Relaxed structures: NbZn3

In NbZn3, every Zn atom was replaced by Co, Ru, Cd or Ir. Each began in the structure of NbZn3, and the atoms and the lattice relaxed within its symmetry.

NbCo3 (Pm-3m), relaxed in PBEsol (VASP):
{"group": "Pm-3m", "cell": {"a": 3.583}, "sites": [["Co", "3c", 0, 0.5, 0.5], ["Nb", "1a", 0, 0, 0]]}

NbCd3 (Pm-3m), relaxed in PBE (GPAW):
{"group": "Pm-3m", "cell": {"a": 4.298}, "sites": [["Cd", "3c", 0, 0.5, 0.5], ["Nb", "1a", 0, 0, 0]]}

NbCo3 (Pm-3m), held on the lattice of NbZn3, spin-polarized, relaxed in PBEsol (VASP):
{"group": "Pm-3m", "cell": {"a": 3.878}, "sites": [["Co", "3c", 0, 0.5, 0.5], ["Nb", "1a", 0, 0, 0]]}

NbCo3 (Pm-3m), held on the lattice of NbZn3, spin-polarized, relaxed in PBE (GPAW):
{"group": "Pm-3m", "cell": {"a": 3.933}, "sites": [["Co", "3c", 0, 0.5, 0.5], ["Nb", "1a", 0, 0, 0]]}
